Hexagonal ZrTiAlSi from first principles

This crystal was derived from ZrTiAlC (P-6m2; itself made from Ti2AlC by substitution) by replacing C by Si.

We optimised the atoms and lattice with plane-wave PBEsol, keeping the symmetry. For comparison we relaxed it with r2SCAN.

Computing times, on virtual CPUs of a shared Intel Xeon (Granite Rapids) server
Method | k-points | Work | Runs | Total CPU time
PBEsol | 13×13×3 | 5 cells of 8 atoms, relaxed, some with phonons, elastic constants and resistivity | 167 | 16 h
r2SCAN | 13×13×3 | 5 cells of 8 atoms, relaxed, some with resistivity | 28 | 24 h
This crystal was computed as one of a series. A total includes any relaxation, mostly from another method's geometry, and further runs for band edges, spin states, other properties or references, whose cells and meshes can differ.

A machine-learned potential finds that this structure, once disturbed, distorts and gains at least 170 meV per atom. The density of states is a broadened average over interpolated bands, and can be 20% or more from the value at the Fermi level itself.

The crystal is hexagonal (P-6m2). Its primitive cell in POSCAR format:
ZrTiAlSi
1.0
3.478 0 0
-1.739 3.012 0
0 0 14.3385
Si Al Ti Zr
2 2 2 2
Direct
0 0 0.7336
0 0 0.2664
0.3333 0.6667 0.5
0.6667 0.3333 0
0.6667 0.3333 0.3643
0.6667 0.3333 0.6357
0.3333 0.6667 0.8501
0.3333 0.6667 0.1499

At 0 K, PBEsol finds no imaginary vibration at the zone centre.

Formation energy (eV/atom): PBEsol gives −0.305, r2SCAN gives −0.306
Volume per atom (Å³): PBEsol gives 18.78, r2SCAN gives 19.30
Bulk modulus (GPa): PBEsol gives 100
Density of states at E_F (states/eV per atom): PBEsol gives 0.56, r2SCAN gives 0.48
Shear modulus (GPa): PBEsol gives 47
Debye temperature from elasticity (K): PBEsol gives 415
Highest phonon at Γ (cm⁻¹): PBEsol gives 410

It has no band gap in PBEsol, and the states at the Fermi level are mainly Ti d and Zr d. The machine-learned potential SevenNet-0 has no result, as it relaxes the crystal to another structure.